Relaxed structures: RuPd2NiGe2

Biaxial strain was applied to RuPd2NiGe2 in the (001) plane. Positive strain is tensile. The atoms and the rest of the lattice relaxed, so that the only stress is the imposed one.

RuPd2NiGe2 (P-4m2), -0.5% biaxial strain in the (001) plane, relaxed in PBEsol:
{"group": "P-4m2", "cell": {"a": 3.616, "c": 6.447}, "sites": [["Ge", "2g", 0, 0.5, 0.7498], ["Ni", "1b", 0.5, 0.5, 0], ["Pd", "2g", 0, 0.5, 0.3711], ["Ru", "1a", 0, 0, 0]]}

RuPd2NiGe2 (P-4m2), +0.5% biaxial strain in the (001) plane, relaxed in PBEsol:
{"group": "P-4m2", "cell": {"a": 3.653, "c": 6.378}, "sites": [["Ge", "2g", 0, 0.5, 0.751], ["Ni", "1b", 0.5, 0.5, 0], ["Pd", "2g", 0, 0.5, 0.3696], ["Ru", "1a", 0, 0, 0]]}

RuPd2NiGe2 (P-4m2), +1% biaxial strain in the (001) plane, relaxed in PBEsol:
{"group": "P-4m2", "cell": {"a": 3.671, "c": 6.343}, "sites": [["Ge", "2g", 0, 0.5, 0.7516], ["Ni", "1b", 0.5, 0.5, 0], ["Pd", "2g", 0, 0.5, 0.3688], ["Ru", "1a", 0, 0, 0]]}

RuPd2NiGe2 (P-4m2), +1% biaxial strain in the (001) plane, other dimensions held, relaxed in PBEsol:
{"group": "P-4m2", "cell": {"a": 3.671, "c": 6.412}, "sites": [["Ge", "2g", 0, 0.5, 0.7518], ["Ni", "1b", 0.5, 0.5, 0], ["Pd", "2g", 0, 0.5, 0.3703], ["Ru", "1a", 0, 0, 0]]}
